Relaxed structures: RuGa2

Hydrostatic pressure was applied to RuGa2. The atoms and the lattice relaxed at each pressure.

RuGa2 (Fddd), relaxed in MS2 (VASP):
{"group": "Fddd", "origin": 2, "cell": {"a": 4.704, "b": 8.116, "c": 8.649}, "sites": [["Ga", "16f", 0.125, 0.2952, 0.125], ["Ru", "8b", 0.125, 0.125, 0.625]]}

RuGa2 (Fddd), relaxed in rev-vdW-DF2 (CP2K):
{"group": "Fddd", "origin": 2, "cell": {"a": 4.786, "b": 8.279, "c": 8.751}, "sites": [["Ga", "16f", 0.125, 0.2949, 0.125], ["Ru", "8b", 0.125, 0.125, 0.625]]}

RuGa2 (Fddd), at 1.5 GPa, relaxed in HSE06 (our DFT code):
{"group": "Fddd", "origin": 2, "cell": {"a": 4.711, "b": 8.138, "c": 8.66}, "sites": [["Ga", "16f", 0.125, 0.295, 0.125], ["Ru", "8b", 0.125, 0.125, 0.625]]}

RuGa2 (Fddd), at 1.5 GPa, relaxed in PBEsol (GPAW):
{"group": "Fddd", "origin": 2, "cell": {"a": 4.719, "b": 8.122, "c": 8.671}, "sites": [["Ga", "16f", 0.125, 0.2948, 0.125], ["Ru", "8b", 0.125, 0.125, 0.625]]}

RuGa2 (Fddd), at 1.5 GPa, relaxed in r2SCAN (our DFT code):
{"group": "Fddd", "origin": 2, "cell": {"a": 4.713, "b": 8.157, "c": 8.665}, "sites": [["Ga", "16f", 0.125, 0.2943, 0.125], ["Ru", "8b", 0.125, 0.125, 0.625]]}

RuGa2 (Fddd), at 1.5 GPa, relaxed in MS2 (VASP):
{"group": "Fddd", "origin": 2, "cell": {"a": 4.691, "b": 8.092, "c": 8.634}, "sites": [["Ga", "16f", 0.125, 0.2952, 0.125], ["Ru", "8b", 0.125, 0.125, 0.625]]}

RuGa2 (Fddd), at 1.5 GPa, relaxed in revPBE0 (VASP):
{"group": "Fddd", "origin": 2, "cell": {"a": 4.726, "b": 8.168, "c": 8.692}, "sites": [["Ga", "16f", 0.125, 0.2949, 0.125], ["Ru", "8b", 0.125, 0.125, 0.625]]}

RuGa2 (Fddd), at 3 GPa, relaxed in HSE06 (our DFT code):
{"group": "Fddd", "origin": 2, "cell": {"a": 4.698, "b": 8.111, "c": 8.645}, "sites": [["Ga", "16f", 0.125, 0.2948, 0.125], ["Ru", "8b", 0.125, 0.125, 0.625]]}

RuGa2 (Fddd), at 3 GPa, relaxed in MS2 (VASP):
{"group": "Fddd", "origin": 2, "cell": {"a": 4.679, "b": 8.068, "c": 8.619}, "sites": [["Ga", "16f", 0.125, 0.2952, 0.125], ["Ru", "8b", 0.125, 0.125, 0.625]]}

RuGa2 (Fddd), at 3 GPa, relaxed in revPBE0 (VASP):
{"group": "Fddd", "origin": 2, "cell": {"a": 4.712, "b": 8.14, "c": 8.677}, "sites": [["Ga", "16f", 0.125, 0.2947, 0.125], ["Ru", "8b", 0.125, 0.125, 0.625]]}

RuGa2 (Fddd), at 4.5 GPa, relaxed in HSE06 (our DFT code):
{"group": "Fddd", "origin": 2, "cell": {"a": 4.685, "b": 8.085, "c": 8.631}, "sites": [["Ga", "16f", 0.125, 0.2946, 0.125], ["Ru", "8b", 0.125, 0.125, 0.625]]}

RuGa2 (Fddd), at 4.5 GPa, relaxed in PBEsol (GPAW):
{"group": "Fddd", "origin": 2, "cell": {"a": 4.693, "b": 8.07, "c": 8.641}, "sites": [["Ga", "16f", 0.125, 0.2945, 0.125], ["Ru", "8b", 0.125, 0.125, 0.625]]}

RuGa2 (Fddd), at 4.5 GPa, relaxed in r2SCAN (our DFT code):
{"group": "Fddd", "origin": 2, "cell": {"a": 4.687, "b": 8.101, "c": 8.636}, "sites": [["Ga", "16f", 0.125, 0.294, 0.125], ["Ru", "8b", 0.125, 0.125, 0.625]]}

RuGa2 (Fddd), at 4.5 GPa, relaxed in LDA (VASP):
{"group": "Fddd", "origin": 2, "cell": {"a": 4.643, "b": 8.005, "c": 8.562}, "sites": [["Ga", "16f", 0.125, 0.2937, 0.125], ["Ru", "8b", 0.125, 0.125, 0.625]]}

RuGa2 (Fddd), at 4.5 GPa, relaxed in MS2 (VASP):
{"group": "Fddd", "origin": 2, "cell": {"a": 4.666, "b": 8.043, "c": 8.605}, "sites": [["Ga", "16f", 0.125, 0.295, 0.125], ["Ru", "8b", 0.125, 0.125, 0.625]]}

RuGa2 (Fddd), at 4.5 GPa, relaxed in revPBE0 (VASP):
{"group": "Fddd", "origin": 2, "cell": {"a": 4.7, "b": 8.113, "c": 8.663}, "sites": [["Ga", "16f", 0.125, 0.2946, 0.125], ["Ru", "8b", 0.125, 0.125, 0.625]]}

RuGa2 (Fddd), at 4.5 GPa, relaxed in rev-vdW-DF2 (CP2K):
{"group": "Fddd", "origin": 2, "cell": {"a": 4.74, "b": 8.185, "c": 8.702}, "sites": [["Ga", "16f", 0.125, 0.2944, 0.125], ["Ru", "8b", 0.125, 0.125, 0.625]]}
